Relaxed structures: BaPdCl4

In BaPdCl4, one Pd atom in 4 was replaced by Ga or Sb. All runs used one cell of 24 atoms, in which the atoms and the lattice relaxed.

BaPdCl4 (Pbcn), relaxed in r2SCAN:
{"group": "Pbcn", "cell": {"a": 6.925, "b": 12.632, "c": 7.529}, "sites": [["Ba", "4c", 0, 0.3522, 0.25], ["Cl", "8d", 0.1108, 0.1723, 0.5292], ["Cl", "8d", 0.2064, 0.4371, 0.6025], ["Pd", "4a", 0, 0, 0]]}

BaPdCl4 (Pbcn), relaxed in r2SCAN+D3(BJ)-ATM:
{"group": "Pbcn", "cell": {"a": 6.882, "b": 12.573, "c": 7.456}, "sites": [["Ba", "4c", 0, 0.352, 0.25], ["Cl", "8d", 0.11, 0.173, 0.5308], ["Cl", "8d", 0.2059, 0.4365, 0.6058], ["Pd", "4a", 0, 0, 0]]}

BaPdCl4 (Pbcn), relaxed in r2SCANh:
{"group": "Pbcn", "cell": {"a": 6.923, "b": 12.63, "c": 7.524}, "sites": [["Ba", "4c", 0, 0.352, 0.25], ["Cl", "8d", 0.1105, 0.1719, 0.5289], ["Cl", "8d", 0.2067, 0.4375, 0.602], ["Pd", "4a", 0, 0, 0]]}

Ga substituting for Pd in BaPdCl4 (Pbcn), 1 in 4, spin-polarized, relaxed in r2SCAN:
24
Lattice="-6.9456 -0.1715 -0.1227 -0.135 0.1002 -7.4189 -0.3073 -12.8035 0.1584" pbc="T T T"
Cl -6.498 -10.554 -7.317
Cl -4.5 -4.213 -7.076
Cl -5.802 -7.199 -6.689
Cl -5.026 -0.797 -6.392
Ba -3.819 -10.899 -5.775
Ba -0.318 -4.446 -5.482
Cl -1.63 -7.182 -4.422
Cl -2.06 -0.751 -4.42
Cl -1.05 -10.622 -3.989
Cl -2.951 -4.23 -3.765
Pd -3.694 -6.437 -3.692
Ga -0.067 0.05 -3.709
Cl -4.437 -8.645 -3.618
Cl -6.338 -2.252 -3.395
Cl -5.328 -12.124 -2.963
Cl -5.758 -5.692 -2.961
Ba -7.07 -8.429 -1.901
Ba -3.569 -1.976 -1.608
Cl -2.362 -12.077 -0.991
Cl -1.586 -5.676 -0.694
Cl -2.888 -8.662 -0.307
Cl -0.89 -2.321 -0.066
Pd -3.626 -6.488 0.018
Pd 0 0 0

Ga substituting for Pd in BaPdCl4 (Pbcn), 1 in 4, spin-polarized, relaxed in PBEsol:
24
Lattice="-6.8398 -0.1568 -0.1053 -0.116 0.0934 -7.3275 -0.2818 -12.5621 0.1483" pbc="T T T"
Cl -6.405 -10.376 -7.203
Cl -4.428 -4.112 -6.979
Cl -5.688 -7.112 -6.586
Cl -4.962 -0.763 -6.322
Ba -3.726 -10.662 -5.678
Ba -0.286 -4.41 -5.415
Cl -1.577 -7.073 -4.38
Cl -2.064 -0.743 -4.378
Cl -1.011 -10.38 -3.927
Cl -2.879 -4.123 -3.744
Ga -0.058 0.047 -3.664
Pd -3.619 -6.313 -3.642
Cl -4.359 -8.502 -3.54
Cl -6.226 -2.245 -3.357
Cl -5.174 -11.882 -2.906
Cl -5.661 -5.552 -2.904
Ba -6.951 -8.215 -1.87
Ba -3.512 -1.963 -1.607
Cl -2.276 -11.863 -0.963
Cl -1.549 -5.513 -0.698
Cl -2.809 -8.513 -0.305
Cl -0.832 -2.25 -0.081
Pd -3.561 -6.359 0.021
Pd 0 0 0

Ga substituting for Pd in BaPdCl4 (Pbcn), 1 in 4, spin-polarized, relaxed in r2SCAN+D3(BJ)-ATM:
24
Lattice="-6.9037 -0.175 -0.1242 -0.1371 0.1074 -7.3539 -0.314 -12.7298 0.1704" pbc="T T T"
Cl -6.473 -10.483 -7.226
Cl -4.479 -4.173 -7.005
Cl -5.776 -7.162 -6.605
Cl -5.006 -0.796 -6.303
Ba -3.796 -10.835 -5.708
Ba -0.322 -4.407 -5.425
Cl -1.621 -7.142 -4.399
Cl -2.054 -0.751 -4.402
Cl -1.05 -10.546 -3.951
Pd -3.677 -6.399 -3.654
Cl -2.951 -4.191 -3.742
Ga -0.069 0.054 -3.677
Cl -4.404 -8.607 -3.566
Cl -6.305 -2.251 -3.357
Cl -5.301 -12.046 -2.906
Cl -5.733 -5.655 -2.908
Ba -7.033 -8.391 -1.883
Ba -3.559 -1.962 -1.6
Cl -2.348 -12.002 -1.005
Cl -1.579 -5.635 -0.703
Cl -2.875 -8.625 -0.302
Cl -0.882 -2.314 -0.082
Pd -3.609 -6.452 0.023
Pd 0 0 0

Ga substituting for Pd in BaPdCl4 (Pbcn), 1 in 4, spin-polarized, relaxed in HSE06:
24
Lattice="-7.0013 -0.1746 -0.1361 -0.1479 0.0838 -7.5373 -0.3138 -12.8449 0.1316" pbc="T T T"
Cl -6.551 -10.605 -7.522
Cl -4.563 -4.267 -7.224
Cl -5.856 -7.227 -6.881
Cl -5.055 -0.803 -6.571
Ba -3.917 -10.936 -5.932
Ba -0.332 -4.49 -5.583
Cl -1.659 -7.208 -4.448
Cl -2.072 -0.763 -4.429
Cl -1.082 -10.688 -4.085
Pd -3.731 -6.468 -3.771
Cl -2.966 -4.276 -3.821
Ga -0.074 0.042 -3.769
Cl -4.497 -8.659 -3.721
Cl -6.381 -2.247 -3.457
Cl -5.391 -12.173 -3.112
Cl -5.804 -5.728 -3.094
Ba -7.131 -8.446 -1.959
Ba -3.546 -2 -1.61
Cl -2.408 -12.132 -0.971
Cl -1.607 -5.709 -0.661
Cl -2.9 -8.668 -0.318
Pd -3.658 -6.51 -0.002
Cl -0.912 -2.331 -0.019
Pd 0 0 0

Ga substituting for Pd in BaPdCl4 (Pbcn), 1 in 4, spin-polarized, relaxed in r2SCANh:
24
Lattice="-6.9358 -0.1782 -0.1393 -0.1524 0.1045 -7.4272 -0.319 -12.8027 0.1655" pbc="T T T"
Cl -6.503 -10.553 -7.346
Cl -4.513 -4.217 -7.093
Cl -5.817 -7.19 -6.712
Cl -5.038 -0.798 -6.391
Ba -3.838 -10.902 -5.792
Ba -0.338 -4.437 -5.482
Cl -1.641 -7.175 -4.422
Cl -2.058 -0.744 -4.431
Cl -1.057 -10.628 -4.01
Cl -2.968 -4.234 -3.766
Pd -3.704 -6.438 -3.7
Ga -0.076 0.052 -3.714
Cl -4.439 -8.642 -3.635
Cl -6.35 -2.249 -3.391
Cl -5.349 -12.132 -2.97
Cl -5.766 -5.702 -2.979
Ba -7.069 -8.44 -1.919
Ba -3.569 -1.975 -1.609
Cl -2.369 -12.078 -1.01
Cl -1.59 -5.686 -0.689
Cl -2.894 -8.659 -0.308
Cl -0.905 -2.324 -0.055
Pd -3.627 -6.49 0.013
Pd 0 0 0

Sb substituting for Pd in BaPdCl4 (Pbcn), 1 in 4, spin-polarized, relaxed in r2SCAN:
24
Lattice="-7.204 -0.0557 0.0037 0.0028 0.0249 -7.2929 -0.0983 -12.9612 0.0423" pbc="T T T"
Cl -6.523 -10.671 -7.201
Pd -3.688 -6.484 -7.244
Cl -4.489 -4.315 -6.998
Cl -5.094 -0.781 -6.567
Cl -5.757 -7.257 -6.536
Ba -3.775 -11.004 -5.579
Ba -0.09 -4.559 -5.451
Cl -1.572 -7.238 -4.37
Cl -2.108 -0.84 -4.294
Cl -0.874 -10.625 -3.792
Cl -2.847 -4.318 -3.804
Pd -3.649 -6.5 -3.648
Cl -4.448 -8.682 -3.473
Cl -6.226 -2.34 -3.442
Cl -4.987 -12.155 -2.935
Cl -5.72 -5.739 -2.925
Sb -0.171 -12.919 -2.78
Ba -7.255 -8.317 -1.8
Ba -3.614 -2.069 -1.696
Cl -2.415 -12.187 -0.782
Cl -1.632 -5.715 -0.668
Cl -0.864 -2.345 -0.255
Cl -2.885 -8.676 -0.209
Pd -0.047 -0.004 -0.172

Sb substituting for Pd in BaPdCl4 (Pbcn), 1 in 4, spin-polarized, relaxed in PBEsol:
24
Lattice="-7.0933 -0.051 0.0064 0.0056 0.0198 -7.2381 -0.0902 -12.7188 0.0339" pbc="T T T"
Pd -3.627 -6.369 -7.188
Cl -6.41 -10.479 -7.138
Cl -4.422 -4.225 -6.939
Cl -5.671 -7.141 -6.487
Cl -5.003 -0.778 -6.509
Ba -3.691 -10.815 -5.527
Ba -0.086 -4.491 -5.416
Cl -1.533 -7.108 -4.34
Cl -2.11 -0.837 -4.262
Cl -0.876 -10.391 -3.777
Cl -2.791 -4.222 -3.783
Pd -3.588 -6.376 -3.628
Cl -4.383 -8.531 -3.45
Cl -6.122 -2.311 -3.434
Cl -4.875 -11.902 -2.897
Cl -5.634 -5.623 -2.91
Sb -0.175 -12.675 -2.758
Ba -7.138 -8.153 -1.787
Ba -3.572 -2.022 -1.69
Cl -2.369 -11.955 -0.789
Cl -1.601 -5.593 -0.665
Cl -0.838 -2.305 -0.279
Cl -2.828 -8.529 -0.213
Pd -0.035 -0.009 -0.172

Sb substituting for Pd in BaPdCl4 (Pbcn), 1 in 4, spin-polarized, relaxed in r2SCAN+D3(BJ)-ATM:
24
Lattice="-7.1588 -0.0652 -0.0032 -0.0041 0.0257 -7.2198 -0.1152 -12.8931 0.0434" pbc="T T T"
Pd -3.686 -6.452 -7.176
Cl -6.504 -10.616 -7.105
Cl -4.482 -4.285 -6.923
Cl -5.744 -7.232 -6.451
Cl -5.054 -0.785 -6.472
Ba -3.755 -10.951 -5.515
Ba -0.113 -4.534 -5.394
Cl -1.58 -7.211 -4.345
Cl -2.099 -0.852 -4.294
Cl -0.889 -10.566 -3.774
Cl -2.854 -4.291 -3.779
Pd -3.649 -6.471 -3.609
Cl -4.44 -8.652 -3.423
Cl -6.175 -2.34 -3.434
Cl -4.969 -12.087 -2.885
Cl -5.713 -5.709 -2.871
Sb -0.193 -12.857 -2.759
Ba -7.225 -8.292 -1.785
Ba -3.594 -2.058 -1.681
Cl -2.412 -12.115 -0.795
Cl -1.633 -5.675 -0.687
Cl -0.838 -2.342 -0.28
Cl -2.877 -8.642 -0.22
Pd -0.039 -0.003 -0.151
